Relaxed structures: RbUAuSe3

Films of RbUAuSe3 with (110) faces were cut to different thicknesses. Each has the bulk's composition, and bare surfaces. Indices refer to the conventional cell of the ordered crystal (Cmcm). The in-plane lattice was held at the bulk's, and all atoms relaxed.

RbUAuSe3 (Cmcm), spin-polarized, relaxed in PBEsol:
{"group": "Cmcm", "cell": {"a": 4.113, "b": 15.157, "c": 10.527}, "sites": [["Au", "4c", 0, 0.4582, 0.75], ["Rb", "4c", 0, 0.2503, 0.25], ["Se", "4c", 0, 0.067, 0.75], ["Se", "8f", 0, 0.374, 0.541], ["U", "4a", 0, 0, 0]]}

The (110) surface of RbUAuSe3 (Cmcm), 4.0 Å film, spin-polarized, relaxed in PBEsol:
12
Lattice="10.5269 0 0 0 7.8522 0 0 0 16.6381" pbc="T T F"
Se 5.588 6.604 6.981
Se 10.203 6.604 6.981
Au 7.895 7.412 7.152
Rb 2.632 5.101 7.318
Se 7.895 1.913 8.121
U 0 1.077 8.319
U 5.263 1.077 8.319
Se 2.632 0.241 8.517
Rb 7.895 4.905 9.32
Au 2.632 2.595 9.486
Se 0.324 3.402 9.657
Se 4.939 3.402 9.657

The (110) surface of RbUAuSe3 (Cmcm), 7.9 Å film, spin-polarized, relaxed in PBEsol:
24
Lattice="10.5269 0 0 0 7.8522 0 0 0 20.6077" pbc="T T F"
Se 5.571 6.629 6.96
Se 10.219 6.629 6.96
Au 7.895 7.383 7.04
Rb 2.632 4.964 7.107
Se 7.895 1.957 8.058
Se 2.632 0.371 8.228
U 5.349 0.901 8.59
U 10.441 0.901 8.59
Rb 7.895 5.045 9.422
Se 0.474 3.556 9.564
Se 4.789 3.556 9.564
Au 2.632 2.227 10.037
Au 7.895 1.004 10.571
Se 5.738 7.527 11.044
Se 10.053 7.527 11.044
Rb 2.632 6.038 11.185
U 0.085 2.33 12.018
U 5.178 2.33 12.018
Se 7.895 2.86 12.38
Se 2.632 1.274 12.549
Rb 7.895 6.119 13.501
Au 2.632 3.7 13.568
Se 0.308 4.454 13.648
Se 4.956 4.454 13.648

The (110) surface of RbUAuSe3 (Cmcm), 11.9 Å film, spin-polarized, relaxed in PBEsol:
36
Lattice="10.5269 0 0 0 7.8522 0 0 0 24.5773" pbc="T T F"
Se 5.569 6.631 6.882
Se 10.221 6.631 6.882
Au 7.895 7.41 6.956
Rb 2.632 4.909 7.172
Se 7.895 1.96 7.995
Se 2.632 0.316 8.272
U 5.343 0.898 8.527
U 10.448 0.898 8.527
Rb 7.895 5.067 9.253
Se 0.417 3.414 9.758
Se 4.847 3.414 9.758
Au 2.632 2.201 10.076
Au 7.895 0.987 10.515
Se 5.738 7.516 10.96
Se 10.052 7.516 10.96
Rb 2.632 5.888 11.125
Se 7.895 3.115 12.043
U 0 2.154 12.289
U 5.263 2.154 12.289
Se 2.632 1.193 12.534
Rb 7.895 6.272 13.452
Se 0.475 4.644 13.617
Se 4.789 4.644 13.617
Au 2.632 3.321 14.062
Au 7.895 2.107 14.501
Se 5.68 0.894 14.819
Se 10.11 0.894 14.819
Rb 2.632 7.094 15.325
U 0.079 3.41 16.05
U 5.184 3.41 16.05
Se 7.895 3.992 16.305
Se 2.632 2.348 16.582
Rb 7.895 7.251 17.405
Au 2.632 4.75 17.621
Se 0.306 5.53 17.695
Se 4.957 5.53 17.695
